Relaxed structures: Mo4S5Se3

In Mo4S5Se3, every Mo atom was replaced by Zr, Nb or Re. Each began in the structure of Mo4S5Se3, and the atoms and the lattice relaxed within its symmetry.

Mo4S5Se3 (Cm), relaxed in rVV10:
{"group": "Cm", "cell": {"a": 26.054, "b": 3.267, "c": 5.648, "beta": 101.81}, "sites": [["Mo", "2a", 0.1242, 0.5, 0.2855], ["Mo", "2a", 0.1243, 0, 0.7851], ["Mo", "2a", 0.3769, 0, 0.7132], ["Mo", "2a", 0.3769, 0.5, 0.2184], ["S", "2a", 0.064, 0, 0.3954], ["S", "2a", 0.1844, 0.5, 0.0094], ["S", "2a", 0.3159, 0.5, 0.4913], ["S", "2a", 0.4373, 0, 0.1063], ["S", "2a", 0.4384, 0.5, 0.6073], ["Se", "2a", 0.056, 0.5, 0.8871], ["Se", "2a", 0.1926, 0, 0.5155], ["Se", "2a", 0.3089, 0, 0.9854]]}

Mo4S5Se3 (Cm), relaxed in r2SCAN+D3(BJ)-ATM:
{"group": "Cm", "cell": {"a": 26.145, "b": 3.222, "c": 5.573, "beta": 101.71}, "sites": [["Mo", "2a", 0.1243, 0, 0.7856], ["Mo", "2a", 0.1243, 0.5, 0.2859], ["Mo", "2a", 0.3768, 0.5, 0.2178], ["Mo", "2a", 0.3768, 0, 0.7127], ["S", "2a", 0.0651, 0, 0.3963], ["S", "2a", 0.1834, 0.5, 0.0092], ["S", "2a", 0.3169, 0.5, 0.4914], ["S", "2a", 0.4361, 0, 0.1052], ["S", "2a", 0.4372, 0.5, 0.6062], ["Se", "2a", 0.0576, 0.5, 0.8887], ["Se", "2a", 0.1911, 0, 0.5153], ["Se", "2a", 0.3104, 0, 0.9857]]}

Zr4S5Se3 (Cm), relaxed in r2SCAN+D3(BJ):
{"group": "Cm", "cell": {"a": 26.019, "b": 3.613, "c": 6.249, "beta": 103.68}, "sites": [["S", "2a", 0.0628, 0, 0.4005], ["S", "2a", 0.1851, 0.5, 0.0216], ["S", "2a", 0.3144, 0.5, 0.4796], ["S", "2a", 0.4372, 0.5, 0.6126], ["S", "2a", 0.4384, 0, 0.0993], ["Se", "2a", 0.0572, 0.5, 0.88], ["Se", "2a", 0.1908, 0, 0.5117], ["Se", "2a", 0.3109, 0, 0.9912], ["Zr", "2a", 0.1191, 0.5, 0.2831], ["Zr", "2a", 0.129, 0, 0.7928], ["Zr", "2a", 0.3722, 0, 0.706], ["Zr", "2a", 0.3828, 0.5, 0.2217]]}

Zr4S5Se3 (Cm), relaxed in rVV10:
{"group": "Cm", "cell": {"a": 25.94, "b": 3.655, "c": 6.314, "beta": 103.87}, "sites": [["S", "2a", 0.0613, 0, 0.401], ["S", "2a", 0.1862, 0.5, 0.0243], ["S", "2a", 0.3133, 0.5, 0.4772], ["S", "2a", 0.4379, 0.5, 0.6161], ["S", "2a", 0.44, 0, 0.0988], ["Se", "2a", 0.0561, 0.5, 0.8754], ["Se", "2a", 0.1915, 0, 0.509], ["Se", "2a", 0.3103, 0, 0.9941], ["Zr", "2a", 0.1168, 0.5, 0.2804], ["Zr", "2a", 0.1308, 0, 0.7942], ["Zr", "2a", 0.3705, 0, 0.7045], ["Zr", "2a", 0.3852, 0.5, 0.2249]]}

Zr4S5Se3 (Cm), relaxed in r2SCAN+D3(BJ)-ATM:
{"group": "Cm", "cell": {"a": 26.201, "b": 3.617, "c": 6.255, "beta": 103.58}, "sites": [["S", "2a", 0.0633, 0, 0.4012], ["S", "2a", 0.1847, 0.5, 0.021], ["S", "2a", 0.3149, 0.5, 0.48], ["S", "2a", 0.4368, 0.5, 0.6116], ["S", "2a", 0.4379, 0, 0.0985], ["Se", "2a", 0.0577, 0.5, 0.8811], ["Se", "2a", 0.1905, 0, 0.5118], ["Se", "2a", 0.3113, 0, 0.9912], ["Zr", "2a", 0.1192, 0.5, 0.2835], ["Zr", "2a", 0.1289, 0, 0.793], ["Zr", "2a", 0.3722, 0, 0.7057], ["Zr", "2a", 0.3826, 0.5, 0.2212]]}

Nb4S5Se3 (Cm), relaxed in rVV10:
{"group": "Cm", "cell": {"a": 25.707, "b": 3.425, "c": 5.924, "beta": 100.94}, "sites": [["Nb", "2a", 0.1238, 0.5, 0.289], ["Nb", "2a", 0.1241, 0, 0.7782], ["Nb", "2a", 0.3773, 0, 0.7077], ["Nb", "2a", 0.3779, 0.5, 0.228], ["S", "2a", 0.0629, 0, 0.398], ["S", "2a", 0.1836, 0.5, 0.0012], ["S", "2a", 0.3149, 0.5, 0.4995], ["S", "2a", 0.4368, 0, 0.0984], ["S", "2a", 0.4402, 0.5, 0.6066], ["Se", "2a", 0.0552, 0.5, 0.8927], ["Se", "2a", 0.1942, 0, 0.5069], ["Se", "2a", 0.309, 0, 0.9938]]}

Nb4S5Se3 (Cm), relaxed in r2SCAN+D3(BJ)-ATM:
{"group": "Cm", "cell": {"a": 25.853, "b": 3.387, "c": 5.863, "beta": 101.82}, "sites": [["Nb", "2a", 0.1238, 0.5, 0.2921], ["Nb", "2a", 0.1241, 0, 0.7761], ["Nb", "2a", 0.3772, 0, 0.7055], ["Nb", "2a", 0.3778, 0.5, 0.2294], ["S", "2a", 0.0636, 0, 0.3944], ["S", "2a", 0.1824, 0.5, 0.0059], ["S", "2a", 0.3156, 0.5, 0.4952], ["S", "2a", 0.4357, 0, 0.0999], ["S", "2a", 0.4392, 0.5, 0.61], ["Se", "2a", 0.0571, 0.5, 0.891], ["Se", "2a", 0.1928, 0, 0.511], ["Se", "2a", 0.3108, 0, 0.9894]]}

Re4S5Se3 (Cm), relaxed in r2SCAN+D3(BJ):
{"group": "Cm", "cell": {"a": 26.163, "b": 3.066, "c": 5.775, "beta": 102.72}, "sites": [["Re", "2a", 0.1228, 0.5, 0.3371], ["Re", "2a", 0.123, 0, 0.7538], ["Re", "2a", 0.3782, 0, 0.6638], ["Re", "2a", 0.3788, 0.5, 0.2479], ["S", "2a", 0.0581, 0, 0.4004], ["S", "2a", 0.1754, 0.5, 0.0319], ["S", "2a", 0.3131, 0.5, 0.4675], ["S", "2a", 0.431, 0, 0.074], ["S", "2a", 0.4437, 0.5, 0.6035], ["Se", "2a", 0.0624, 0.5, 0.9194], ["Se", "2a", 0.1955, 0, 0.5392], ["Se", "2a", 0.3178, 0, 0.9615]]}

Re4S5Se3 (Cm), relaxed in rVV10:
{"group": "Cm", "cell": {"a": 26.391, "b": 3.117, "c": 5.849, "beta": 102.8}, "sites": [["Re", "2a", 0.1228, 0.5, 0.9058], ["Re", "2a", 0.1231, 0, 0.4916], ["Re", "2a", 0.3783, 0, 0.0958], ["Re", "2a", 0.3789, 0.5, 0.5103], ["S", "2a", 0.0574, 0, 0.7138], ["S", "2a", 0.1759, 0.5, 0.3176], ["S", "2a", 0.3122, 0.5, 0.1608], ["S", "2a", 0.4315, 0, 0.7899], ["S", "2a", 0.4447, 0.5, 0.2857], ["Se", "2a", 0.0614, 0.5, 0.2029], ["Se", "2a", 0.197, 0, 0.8507], ["Se", "2a", 0.3168, 0, 0.6751]]}

Re4S5Se3 (Cm), relaxed in r2SCAN+D3(BJ)-ATM:
{"group": "Cm", "cell": {"a": 26.43, "b": 3.07, "c": 5.782, "beta": 102.61}, "sites": [["Re", "2a", 0.1227, 0.5, 0.3368], ["Re", "2a", 0.123, 0, 0.7534], ["Re", "2a", 0.3783, 0, 0.6642], ["Re", "2a", 0.3788, 0.5, 0.2481], ["S", "2a", 0.0588, 0, 0.4007], ["S", "2a", 0.1747, 0.5, 0.031], ["S", "2a", 0.3139, 0.5, 0.4689], ["S", "2a", 0.4305, 0, 0.0739], ["S", "2a", 0.4431, 0.5, 0.6031], ["Se", "2a", 0.063, 0.5, 0.9195], ["Se", "2a", 0.1947, 0, 0.5381], ["Se", "2a", 0.3186, 0, 0.9623]]}

Nb4S5Se3 (Cm), held on the lattice of Mo4S5Se3, relaxed in r2SCAN+D3(BJ):
{"group": "Cm", "cell": {"a": 25.865, "b": 3.217, "c": 5.564, "beta": 101.85}, "sites": [["Nb", "2a", 0.1237, 0.5, 0.2798], ["Nb", "2a", 0.1242, 0, 0.7702], ["Nb", "2a", 0.3773, 0, 0.7307], ["Nb", "2a", 0.3774, 0.5, 0.2222], ["S", "2a", 0.0615, 0, 0.3811], ["S", "2a", 0.185, 0.5, 0.0009], ["S", "2a", 0.3154, 0.5, 0.4994], ["S", "2a", 0.4393, 0.5, 0.6171], ["S", "2a", 0.44, 0, 0.1208], ["Se", "2a", 0.0546, 0.5, 0.8763], ["Se", "2a", 0.1947, 0, 0.5085], ["Se", "2a", 0.3066, 0, 0.9929]]}

Nb4S5Se3 (Cm), held on the lattice of Mo4S5Se3, relaxed in rVV10:
{"group": "Cm", "cell": {"a": 26.05, "b": 3.267, "c": 5.648, "beta": 101.81}, "sites": [["Nb", "2a", 0.1238, 0.5, 0.2728], ["Nb", "2a", 0.1244, 0, 0.7704], ["Nb", "2a", 0.3773, 0, 0.7319], ["Nb", "2a", 0.3774, 0.5, 0.2274], ["S", "2a", 0.0617, 0, 0.3794], ["S", "2a", 0.1858, 0.5, 0.9969], ["S", "2a", 0.3149, 0.5, 0.5031], ["S", "2a", 0.4398, 0.5, 0.6207], ["S", "2a", 0.4401, 0, 0.123], ["Se", "2a", 0.0533, 0.5, 0.8724], ["Se", "2a", 0.1954, 0, 0.5057], ["Se", "2a", 0.306, 0, 0.9962]]}

Nb4S5Se3 (Cm), held on the lattice of Mo4S5Se3, relaxed in r2SCAN+D3(BJ)-ATM:
{"group": "Cm", "cell": {"a": 26.148, "b": 3.222, "c": 5.573, "beta": 101.71}, "sites": [["Nb", "2a", 0.1238, 0.5, 0.2785], ["Nb", "2a", 0.1242, 0, 0.7697], ["Nb", "2a", 0.3773, 0.5, 0.2234], ["Nb", "2a", 0.3773, 0, 0.7312], ["S", "2a", 0.0624, 0, 0.381], ["S", "2a", 0.1844, 0.5, 0.999], ["S", "2a", 0.3161, 0.5, 0.5013], ["S", "2a", 0.4387, 0.5, 0.6174], ["S", "2a", 0.4392, 0, 0.1209], ["Se", "2a", 0.0553, 0.5, 0.8762], ["Se", "2a", 0.194, 0, 0.507], ["Se", "2a", 0.3074, 0, 0.9944]]}
